Relaxed structures: BiSb3S2Te4

Biaxial strain was applied to BiSb3S2Te4 in the (001) plane. Positive strain is tensile. Indices refer to the conventional cell of the ordered crystal (Cm). On the hexagonal axes of the simpler crystal in which Sb and Bi aren't told apart, (001) is of the type {0001}. The atoms and the rest of the lattice relaxed, so that the only stress is the imposed one.

BiSb3S2Te4 (R3m), -2.4% biaxial strain in the (001) plane, relaxed in PBE+D3(BJ) (VASP):
{"group": "Cm", "cell": {"a": 7.066, "b": 4.08, "c": 19.866, "beta": 96.76}, "sites": [["Bi", "2a", 0.2989, 0.5, 0.3947], ["S", "2a", 0.1079, 0, 0.3224], ["S", "2a", 0.3914, 0.5, 0.6759], ["Sb", "2a", 0.2008, 0.5, 0.1027], ["Sb", "2a", 0.2021, 0, 0.6087], ["Sb", "2a", 0.2985, 0, 0.8945], ["Te", "2a", 0.0016, 0.5, 0.5052], ["Te", "2a", 0.1017, 0.5, 0.8037], ["Te", "2a", 0.3975, 0, 0.1935], ["Te", "2a", 0.4996, 0.5, 0.9986]]}

BiSb3S2Te4 (R3m), -1.2% biaxial strain in the (001) plane, relaxed in PBE+D3(BJ) (VASP):
{"group": "Cm", "cell": {"a": 7.153, "b": 4.13, "c": 19.613, "beta": 96.95}, "sites": [["Bi", "2a", 0.2012, 0, 0.6055], ["S", "2a", 0.1085, 0, 0.3241], ["S", "2a", 0.3921, 0.5, 0.6773], ["Sb", "2a", 0.2016, 0.5, 0.106], ["Sb", "2a", 0.2978, 0.5, 0.3908], ["Sb", "2a", 0.2992, 0, 0.897], ["Te", "2a", 0.0004, 0, 0.0015], ["Te", "2a", 0.1024, 0.5, 0.8062], ["Te", "2a", 0.3985, 0, 0.1968], ["Te", "2a", 0.4983, 0, 0.4947]]}

BiSb3S2Te4 (R3m), +1.2% biaxial strain in the (001) plane, relaxed in PBE+D3(BJ) (VASP):
{"group": "Cm", "cell": {"a": 7.327, "b": 4.23, "c": 19.109, "beta": 97.31}, "sites": [["Bi", "2a", 0.2987, 0.5, 0.394], ["S", "2a", 0.1081, 0, 0.3235], ["S", "2a", 0.3916, 0.5, 0.6758], ["Sb", "2a", 0.2008, 0.5, 0.1034], ["Sb", "2a", 0.2024, 0, 0.6101], ["Sb", "2a", 0.2981, 0, 0.8929], ["Te", "2a", 0.0018, 0.5, 0.5056], ["Te", "2a", 0.1012, 0.5, 0.8019], ["Te", "2a", 0.3978, 0, 0.1945], ["Te", "2a", 0.4995, 0.5, 0.9983]]}

BiSb3S2Te4 (R3m), +2.4% biaxial strain in the (001) plane, relaxed in PBE+D3(BJ) (VASP):
{"group": "Cm", "cell": {"a": 7.413, "b": 4.281, "c": 18.85, "beta": 97.52}, "sites": [["Bi", "2a", 0.2015, 0, 0.6063], ["S", "2a", 0.1082, 0, 0.3241], ["S", "2a", 0.3918, 0.5, 0.676], ["Sb", "2a", 0.2021, 0.5, 0.1078], ["Sb", "2a", 0.2975, 0.5, 0.3894], ["Sb", "2a", 0.2991, 0, 0.8963], ["Te", "2a", 0.0005, 0, 0.0019], ["Te", "2a", 0.102, 0.5, 0.8051], ["Te", "2a", 0.3992, 0, 0.1989], ["Te", "2a", 0.4981, 0, 0.4942]]}

BiSb3S2Te4 (R3m), +2.4% biaxial strain in the (001) plane, other dimensions held, relaxed in PBE+D3(BJ) (VASP):
{"group": "Cm", "cell": {"a": 7.413, "b": 4.281, "c": 19.372, "beta": 97.24}, "sites": [["Bi", "2a", 0.2013, 0, 0.6046], ["S", "2a", 0.1097, 0, 0.3269], ["S", "2a", 0.3905, 0.5, 0.673], ["Sb", "2a", 0.2009, 0.5, 0.1059], ["Sb", "2a", 0.2989, 0.5, 0.3909], ["Sb", "2a", 0.2996, 0, 0.8983], ["Te", "2a", 0.0002, 0, 0.002], ["Te", "2a", 0.1035, 0.5, 0.809], ["Te", "2a", 0.3971, 0, 0.1952], ["Te", "2a", 0.4983, 0, 0.4942]]}
